Relaxed structures from a DFT study of Y on Ge's site in Ge (Fd-3m); Y relaxed off the site

They can include metastable forms, forms that only their symmetry keeps from distorting, and reference structures, such as a clean host or a free molecule. Many lattices were held, and may come from another functional.

A supercell with the defect (63 Ge and 1 Y atoms, charge +1), relaxed in r2SCAN:
64
Lattice="0 0 11.3609 0 -11.3609 0 11.3609 0 0" pbc="T T T"
Ge 9.095 -7.673 0.561
Ge 3.677 -2.256 0.562
Ge 6.384 -10.645 0.699
Ge 3.532 -7.818 0.655
Ge 0.704 -4.965 0.7
Ge 6.386 -4.964 0.676
Ge 9.24 -2.11 0.655
Y 0.707 -10.641 1.609
Ge 4.968 -9.21 2.096
Ge 2.141 -6.382 2.096
Ge 7.762 -6.342 2.133
Ge 5.009 -3.588 2.133
Ge 10.629 -3.549 2.096
Ge 7.801 -0.721 2.095
Ge 10.215 -8.793 2.345
Ge 2.554 -1.134 2.342
Ge 6.382 -7.811 3.541
Ge 3.538 -4.967 3.542
Ge 9.231 -4.962 3.542
Ge 6.388 -2.118 3.542
Ge 3.612 -10.654 3.568
Ge 9.159 -10.637 3.566
Ge 0.697 -7.737 3.569
Ge 0.712 -2.19 3.566
Ge 2.094 -9.256 4.954
Ge 7.771 -9.203 5.024
Ge 4.964 -6.386 4.958
Ge 10.624 -6.348 5.027
Ge 2.147 -3.578 5.025
Ge 7.807 -3.543 4.959
Ge 5.001 -0.726 5.026
Ge 10.676 -0.674 4.954
Ge 0.705 -10.645 6.418
Ge 6.387 -10.645 6.445
Ge 3.536 -7.815 6.356
Ge 9.234 -7.813 6.419
Ge 0.706 -4.963 6.446
Ge 6.385 -4.965 6.375
Ge 3.538 -2.116 6.42
Ge 9.236 -2.115 6.357
Ge 4.922 -9.232 7.815
Ge 10.65 -9.228 7.847
Ge 2.12 -6.428 7.815
Ge 7.799 -6.379 7.808
Ge 4.973 -3.552 7.808
Ge 10.652 -3.5 7.817
Ge 2.121 -0.701 7.847
Ge 7.85 -0.699 7.817
Ge 6.358 -7.802 9.201
Ge 3.549 -4.992 9.201
Ge 9.222 -4.938 9.2
Ge 6.413 -2.129 9.2
Ge 9.277 -10.684 9.273
Ge 3.495 -10.606 9.272
Ge 0.745 -7.854 9.272
Ge 0.666 -2.073 9.275
Ge 7.773 -9.25 10.594
Ge 4.967 -6.384 10.645
Ge 10.671 -6.352 10.592
Ge 2.101 -3.578 10.594
Ge 7.807 -3.544 10.645
Ge 4.998 -0.68 10.592
Ge 2.025 -9.325 10.786
Ge 10.749 -0.601 10.79

A supercell with the defect (215 Ge and 1 Y atoms, charge +1), relaxed in r2SCAN:
216
Lattice="0 0 17.0413 0 -17.0413 0 17.0413 0 0" pbc="T T T"
Ge 14.756 -13.336 0.611
Ge 3.687 -2.27 0.588
Ge 6.408 -16.335 0.705
Ge 12.064 -16.325 0.703
Ge 3.543 -13.491 0.659
Ge 9.232 -13.487 0.705
Ge 0.704 -10.643 0.703
Ge 6.4 -10.643 0.707
Ge 12.021 -10.602 0.696
Ge 3.553 -7.816 0.701
Ge 9.231 -7.81 0.7
Ge 14.907 -7.812 0.705
Ge 0.713 -4.988 0.704
Ge 6.446 -5.026 0.679
Ge 12.063 -4.98 0.706
Ge 9.237 -2.133 0.701
Ge 14.911 -2.123 0.658
Y 0.83 -16.453 1.523
Ge 4.991 -14.883 2.094
Ge 10.646 -14.907 2.128
Ge 2.14 -12.065 2.107
Ge 7.815 -12.065 2.127
Ge 13.411 -11.992 2.135
Ge 4.97 -9.231 2.127
Ge 10.627 -9.206 2.134
Ge 16.327 -9.226 2.128
Ge 2.13 -6.404 2.128
Ge 7.831 -6.41 2.136
Ge 13.486 -6.394 2.126
Ge 5.057 -3.637 2.127
Ge 10.651 -3.55 2.127
Ge 16.303 -3.571 2.093
Ge 7.824 -0.71 2.128
Ge 13.485 -0.72 2.105
Ge 16.028 -14.608 2.186
Ge 2.659 -1.239 2.494
Ge 14.851 -16.292 3.54
Ge 12.057 -13.48 3.547
Ge 0.669 -13.431 3.54
Ge 3.544 -10.647 3.544
Ge 14.899 -10.637 3.547
Ge 6.391 -7.815 3.548
Ge 3.559 -4.988 3.541
Ge 9.235 -4.97 3.547
Ge 14.908 -4.979 3.549
Ge 6.407 -2.139 3.541
Ge 12.068 -2.124 3.542
Ge 3.609 -16.301 3.578
Ge 9.233 -16.328 3.552
Ge 6.399 -13.488 3.55
Ge 9.228 -10.646 3.55
Ge 0.707 -7.813 3.552
Ge 12.067 -7.807 3.55
Ge 0.679 -2.19 3.578
Ge 2.083 -14.905 4.958
Ge 7.819 -14.904 4.976
Ge 13.456 -14.887 5.007
Ge 4.968 -12.066 4.959
Ge 10.643 -12.062 4.979
Ge 16.307 -12.035 5.007
Ge 2.129 -9.228 4.973
Ge 7.806 -9.231 4.974
Ge 13.482 -9.223 4.979
Ge 4.975 -6.399 4.978
Ge 10.651 -6.386 4.973
Ge 16.324 -6.398 4.975
Ge 2.152 -3.592 5.012
Ge 7.82 -3.554 4.978
Ge 13.485 -3.548 4.958
Ge 5.013 -0.731 5.013
Ge 10.649 -0.709 4.972
Ge 16.324 -0.665 4.959
Ge 0.703 -16.325 6.405
Ge 6.42 -16.318 6.415
Ge 12.051 -16.332 6.407
Ge 3.545 -13.489 6.368
Ge 9.232 -13.484 6.401
Ge 14.907 -13.487 6.406
Ge 6.385 -10.652 6.389
Ge 0.711 -10.63 6.408
Ge 12.069 -10.649 6.395
Ge 3.55 -7.816 6.395
Ge 9.229 -7.809 6.388
Ge 14.905 -7.811 6.4
Ge 0.697 -4.998 6.413
Ge 6.39 -4.969 6.391
Ge 12.072 -4.965 6.389
Ge 3.548 -2.127 6.408
Ge 9.237 -2.129 6.395
Ge 14.907 -2.125 6.369
Ge 4.956 -14.91 7.805
Ge 10.644 -14.904 7.828
Ge 16.324 -14.903 7.828
Ge 2.122 -12.075 7.807
Ge 7.802 -12.067 7.814
Ge 13.484 -12.063 7.825
Ge 4.969 -9.235 7.815
Ge 10.646 -9.226 7.812
Ge 16.325 -9.222 7.828
Ge 2.138 -6.4 7.827
Ge 7.811 -6.39 7.812
Ge 13.488 -6.382 7.814
Ge 4.975 -3.554 7.823
Ge 10.656 -3.548 7.815
Ge 16.331 -3.536 7.805
Ge 2.126 -0.705 7.823
Ge 7.822 -0.718 7.828
Ge 13.496 -0.701 7.808
Ge 3.547 -16.325 9.237
Ge 9.233 -16.327 9.244
Ge 14.912 -16.333 9.24
Ge 0.713 -13.491 9.24
Ge 6.378 -13.489 9.225
Ge 12.073 -13.492 9.242
Ge 3.549 -10.661 9.227
Ge 14.913 -10.652 9.242
Ge 9.227 -10.648 9.228
Ge 0.707 -7.811 9.244
Ge 6.39 -7.811 9.228
Ge 12.069 -7.806 9.228
Ge 3.547 -4.968 9.239
Ge 9.232 -4.969 9.228
Ge 14.91 -4.958 9.225
Ge 0.704 -2.126 9.236
Ge 6.389 -2.126 9.239
Ge 12.082 -2.128 9.228
Ge 7.795 -14.911 10.647
Ge 16.33 -6.375 10.647
Ge 2.126 -14.911 10.665
Ge 13.495 -14.91 10.664
Ge 4.962 -12.076 10.657
Ge 10.645 -12.067 10.65
Ge 16.33 -12.074 10.664
Ge 2.128 -9.243 10.652
Ge 7.808 -9.23 10.651
Ge 13.487 -9.225 10.65
Ge 4.97 -6.392 10.651
Ge 10.65 -6.388 10.651
Ge 7.812 -3.551 10.651
Ge 2.127 -3.542 10.657
Ge 13.497 -3.541 10.657
Ge 4.963 -0.707 10.658
Ge 10.663 -0.707 10.654
Ge 16.332 -0.705 10.665
Ge 0.711 -16.332 12.088
Ge 6.384 -16.329 12.073
Ge 12.082 -16.333 12.081
Ge 3.547 -13.494 12.084
Ge 9.219 -13.49 12.058
Ge 14.92 -13.499 12.087
Ge 0.712 -10.661 12.081
Ge 6.387 -10.655 12.064
Ge 12.068 -10.648 12.065
Ge 3.551 -7.82 12.061
Ge 9.231 -7.81 12.067
Ge 14.91 -7.8 12.059
Ge 0.708 -4.963 12.072
Ge 6.392 -4.972 12.066
Ge 12.075 -4.967 12.064
Ge 3.541 -2.121 12.08
Ge 9.24 -2.131 12.062
Ge 14.915 -2.126 12.083
Ge 4.966 -14.918 13.502
Ge 10.638 -14.908 13.474
Ge 16.338 -14.916 13.521
Ge 2.123 -12.085 13.515
Ge 7.806 -12.071 13.486
Ge 13.487 -12.068 13.484
Ge 4.968 -9.237 13.486
Ge 10.649 -9.229 13.488
Ge 16.328 -9.219 13.475
Ge 2.127 -6.398 13.476
Ge 7.81 -6.39 13.486
Ge 13.491 -6.386 13.486
Ge 4.969 -3.549 13.482
Ge 10.657 -3.547 13.486
Ge 16.339 -3.545 13.501
Ge 2.127 -0.707 13.518
Ge 7.818 -0.707 13.477
Ge 13.506 -0.702 13.515
Ge 3.518 -16.293 14.938
Ge 9.231 -16.331 14.901
Ge 6.388 -13.49 14.908
Ge 12.052 -13.486 14.888
Ge 3.552 -10.654 14.91
Ge 9.226 -10.651 14.901
Ge 14.906 -10.634 14.889
Ge 0.71 -7.811 14.901
Ge 6.393 -7.82 14.896
Ge 12.071 -7.806 14.902
Ge 3.557 -4.987 14.89
Ge 9.24 -4.973 14.897
Ge 14.91 -4.967 14.907
Ge 0.672 -2.097 14.937
Ge 6.407 -2.138 14.89
Ge 12.074 -2.131 14.91
Ge 14.949 -16.356 14.952
Ge 0.737 -13.528 14.953
Ge 7.817 -14.905 16.323
Ge 13.465 -14.917 16.296
Ge 4.987 -12.055 16.333
Ge 10.643 -12.065 16.324
Ge 16.337 -12.045 16.297
Ge 2.128 -9.23 16.324
Ge 7.812 -9.227 16.326
Ge 13.485 -9.224 16.324
Ge 4.974 -6.404 16.318
Ge 10.647 -6.393 16.325
Ge 16.325 -6.397 16.323
Ge 2.101 -3.583 16.289
Ge 7.824 -3.554 16.319
Ge 13.475 -3.566 16.332
Ge 5.002 -0.683 16.291
Ge 10.65 -0.707 16.324
Ge 2.058 -14.993 16.442
Ge 16.412 -0.637 16.44

A supercell with the defect (63 Ge and 1 Y atoms, charge +1), relaxed in HSE06 with r2SCAN's correction to the forces for the k-mesh:
64
Lattice="0 0 11.3504 0 -11.3504 0 11.3504 0 0" pbc="T T T"
Ge 3.667 -2.248 0.549
Ge 9.087 -7.671 0.582
Ge 6.386 -10.638 0.702
Ge 3.524 -7.81 0.652
Ge 0.705 -4.969 0.703
Ge 6.389 -4.969 0.677
Ge 9.232 -2.106 0.652
Y 0.829 -10.75 1.575
Ge 4.964 -9.199 2.087
Ge 2.136 -6.381 2.102
Ge 7.759 -6.341 2.144
Ge 5.006 -3.586 2.128
Ge 10.617 -3.546 2.089
Ge 7.8 -0.719 2.1
Ge 10.323 -8.907 2.194
Ge 2.654 -1.235 2.473
Ge 9.17 -10.612 3.537
Ge 0.678 -7.752 3.536
Ge 6.376 -7.81 3.541
Ge 3.539 -4.967 3.536
Ge 9.227 -4.958 3.542
Ge 6.387 -2.121 3.536
Ge 3.611 -10.621 3.586
Ge 0.688 -2.19 3.585
Ge 2.072 -9.227 4.958
Ge 7.774 -9.198 5.009
Ge 4.958 -6.381 4.956
Ge 10.619 -6.353 5.01
Ge 2.149 -3.579 5.023
Ge 7.799 -3.54 4.957
Ge 5.004 -0.728 5.024
Ge 10.646 -0.654 4.96
Ge 0.703 -10.634 6.418
Ge 6.399 -10.636 6.435
Ge 3.535 -7.808 6.354
Ge 9.226 -7.806 6.406
Ge 0.707 -4.975 6.435
Ge 6.382 -4.965 6.371
Ge 3.538 -2.115 6.416
Ge 9.227 -2.117 6.354
Ge 4.926 -9.225 7.799
Ge 10.634 -9.214 7.841
Ge 2.12 -6.424 7.818
Ge 7.793 -6.374 7.8
Ge 4.968 -3.549 7.802
Ge 10.643 -3.508 7.802
Ge 2.119 -0.701 7.84
Ge 7.846 -0.7 7.819
Ge 6.357 -7.799 9.189
Ge 3.552 -4.988 9.199
Ge 9.217 -4.939 9.19
Ge 6.408 -2.132 9.197
Ge 9.269 -10.667 9.272
Ge 3.5 -10.594 9.254
Ge 0.736 -7.845 9.269
Ge 0.662 -2.08 9.256
Ge 7.766 -9.233 10.592
Ge 4.966 -6.383 10.637
Ge 10.65 -6.349 10.594
Ge 2.088 -3.579 10.584
Ge 7.803 -3.545 10.637
Ge 4.997 -0.67 10.583
Ge 2.026 -9.318 10.766
Ge 10.742 -0.605 10.772

A supercell with the defect (63 Ge and 1 Y atoms, charge +1), relaxed in HSE06 with r2SCAN's correction to the forces for the k-mesh:
64
Lattice="0 0 11.3504 0 -11.3504 0 11.3504 0 0" pbc="T T T"
Ge 3.534 -7.818 0.648
Ge 9.095 -7.676 0.555
Ge 3.676 -2.257 0.555
Ge 9.237 -2.115 0.648
Ge 6.385 -10.642 0.698
Ge 0.71 -4.967 0.698
Ge 6.385 -4.967 0.675
Y 0.71 -10.642 1.633
Ge 4.968 -9.202 2.09
Ge 2.147 -6.381 2.09
Ge 7.764 -6.345 2.126
Ge 5.004 -3.585 2.126
Ge 10.621 -3.549 2.09
Ge 7.8 -0.728 2.09
Ge 10.204 -8.785 2.356
Ge 2.564 -1.145 2.356
Ge 6.384 -7.81 3.534
Ge 3.542 -4.969 3.534
Ge 9.229 -4.965 3.534
Ge 6.387 -2.123 3.534
Ge 3.616 -10.642 3.565
Ge 9.155 -10.642 3.565
Ge 0.71 -7.736 3.565
Ge 0.71 -2.197 3.565
Ge 2.097 -9.252 4.955
Ge 7.767 -9.199 5.018
Ge 4.965 -6.384 4.951
Ge 10.618 -6.348 5.018
Ge 2.15 -3.582 5.018
Ge 7.802 -3.546 4.951
Ge 5.001 -0.731 5.018
Ge 10.67 -0.678 4.955
Ge 3.541 -7.811 6.349
Ge 9.23 -2.123 6.349
Ge 0.71 -10.642 6.416
Ge 6.385 -10.642 6.439
Ge 9.231 -7.812 6.41
Ge 0.71 -4.967 6.439
Ge 6.385 -4.967 6.368
Ge 3.54 -2.121 6.41
Ge 4.92 -9.226 7.81
Ge 10.642 -9.224 7.841
Ge 2.123 -6.429 7.81
Ge 7.796 -6.378 7.798
Ge 4.971 -3.552 7.798
Ge 10.645 -3.501 7.81
Ge 2.125 -0.706 7.841
Ge 7.848 -0.704 7.81
Ge 6.36 -7.8 9.19
Ge 3.552 -4.992 9.19
Ge 9.219 -4.941 9.19
Ge 6.411 -2.133 9.19
Ge 9.276 -10.683 9.265
Ge 3.495 -10.601 9.265
Ge 0.752 -7.857 9.265
Ge 0.669 -2.076 9.265
Ge 7.77 -9.249 10.582
Ge 4.966 -6.383 10.634
Ge 10.668 -6.351 10.582
Ge 2.1 -3.579 10.582
Ge 7.801 -3.547 10.634
Ge 4.998 -0.681 10.582
Ge 2.019 -9.33 10.787
Ge 10.749 -0.6 10.787

A supercell with the defect (63 Ge and 1 Y atoms, charge +1), relaxed in PBEsol with r2SCAN's correction to the forces for the k-mesh:
64
Lattice="0 0 11.4023 0 -11.4023 0 11.4023 0 0" pbc="T T T"
Ge 9.383 -7.978 0.561
Ge 3.521 -7.929 0.637
Ge 9.314 -2.106 0.645
Ge 6.415 -10.718 0.716
Ge 0.715 -5.005 0.708
Ge 6.397 -5.007 0.673
Ge 3.608 -2.206 0.71
Y 0.526 -9.845 1.602
Ge 2.059 -0.769 1.925
Ge 7.896 -6.477 2.045
Ge 4.971 -9.288 2.117
Ge 2.175 -6.433 2.103
Ge 10.7 -3.551 2.11
Ge 7.839 -0.775 2.112
Ge 5.03 -3.596 2.164
Ge 9.792 -8.35 3.033
Ge 3.536 -10.824 3.446
Ge 9.357 -10.835 3.497
Ge 6.449 -7.905 3.528
Ge 9.265 -5.012 3.519
Ge 0.801 -2.216 3.515
Ge 3.589 -5.044 3.562
Ge 6.432 -2.171 3.582
Ge 0.786 -7.725 3.718
Ge 2.189 -9.354 4.964
Ge 7.861 -9.386 4.956
Ge 5.037 -6.469 4.965
Ge 2.165 -3.625 5.002
Ge 7.863 -3.605 4.998
Ge 4.968 -0.754 4.985
Ge 10.766 -0.804 4.976
Ge 10.69 -6.295 5.101
Ge 6.384 -10.774 6.423
Ge 0.715 -10.731 6.415
Ge 3.585 -7.897 6.382
Ge 9.247 -7.89 6.38
Ge 6.414 -5.032 6.413
Ge 3.544 -2.181 6.42
Ge 9.298 -2.185 6.41
Ge 0.715 -4.906 6.542
Ge 5.023 -9.276 7.83
Ge 10.686 -9.289 7.818
Ge 2.176 -6.44 7.79
Ge 7.859 -6.437 7.829
Ge 5.006 -3.583 7.826
Ge 7.872 -0.747 7.816
Ge 2.128 -0.749 7.859
Ge 10.714 -3.453 7.979
Ge 3.592 -10.74 9.241
Ge 0.758 -7.897 9.216
Ge 3.531 -5.003 9.238
Ge 6.432 -2.172 9.243
Ge 9.308 -10.774 9.271
Ge 6.42 -7.858 9.268
Ge 9.277 -5.014 9.257
Ge 0.656 -1.979 9.46
Ge 2.081 -9.426 10.63
Ge 7.833 -9.336 10.635
Ge 10.758 -6.425 10.63
Ge 4.972 -6.411 10.65
Ge 2.138 -3.56 10.679
Ge 7.87 -3.568 10.674
Ge 5.024 -0.751 10.679
Ge 10.832 -0.36 10.988

A supercell with the defect (63 Ge and 1 Y atoms, charge +1), relaxed in PBEsol with r2SCAN's correction to the forces for the k-mesh:
64
Lattice="0 0 11.4023 0 -11.4023 0 11.4023 0 0" pbc="T T T"
Ge 9.13 -7.705 0.51
Ge 3.699 -2.274 0.51
Ge 3.534 -7.87 0.647
Ge 9.295 -2.109 0.647
Ge 6.415 -10.691 0.696
Ge 0.714 -4.989 0.696
Ge 6.415 -4.989 0.683
Y 0.714 -10.691 1.778
Ge 4.99 -9.244 2.096
Ge 2.157 -6.41 2.096
Ge 7.81 -6.384 2.133
Ge 5.016 -3.591 2.133
Ge 10.669 -3.565 2.096
Ge 7.835 -0.732 2.096
Ge 10.216 -8.791 2.355
Ge 2.61 -1.184 2.355
Ge 6.421 -7.855 3.547
Ge 3.55 -4.983 3.547
Ge 9.28 -4.996 3.547
Ge 6.408 -2.124 3.547
Ge 3.634 -10.704 3.567
Ge 9.195 -10.677 3.567
Ge 0.7 -7.77 3.567
Ge 0.727 -2.209 3.567
Ge 2.098 -9.302 4.958
Ge 4.99 -6.41 4.958
Ge 7.836 -3.565 4.958
Ge 10.728 -0.673 4.958
Ge 7.803 -9.246 5.052
Ge 10.672 -6.378 5.052
Ge 2.154 -3.598 5.052
Ge 5.023 -0.729 5.052
Ge 0.714 -10.691 6.443
Ge 9.277 -7.852 6.443
Ge 3.555 -7.849 6.353
Ge 6.415 -4.989 6.388
Ge 3.553 -2.127 6.443
Ge 9.274 -2.13 6.353
Ge 6.415 -10.691 6.489
Ge 0.714 -4.989 6.489
Ge 4.923 -9.265 7.848
Ge 2.136 -6.478 7.848
Ge 7.83 -6.404 7.831
Ge 4.996 -3.571 7.831
Ge 10.69 -3.497 7.848
Ge 7.903 -0.711 7.848
Ge 10.694 -9.269 7.886
Ge 2.131 -0.706 7.886
Ge 6.38 -7.832 9.224
Ge 3.572 -5.025 9.224
Ge 9.258 -4.954 9.224
Ge 6.45 -2.147 9.224
Ge 9.344 -10.748 9.324
Ge 3.486 -10.633 9.324
Ge 0.771 -7.918 9.324
Ge 0.656 -2.06 9.324
Ge 7.799 -9.302 10.608
Ge 10.727 -6.374 10.608
Ge 2.098 -3.601 10.608
Ge 5.027 -0.673 10.608
Ge 4.985 -6.416 10.69
Ge 7.841 -3.559 10.69
Ge 1.976 -9.424 10.905
Ge 10.849 -0.551 10.905
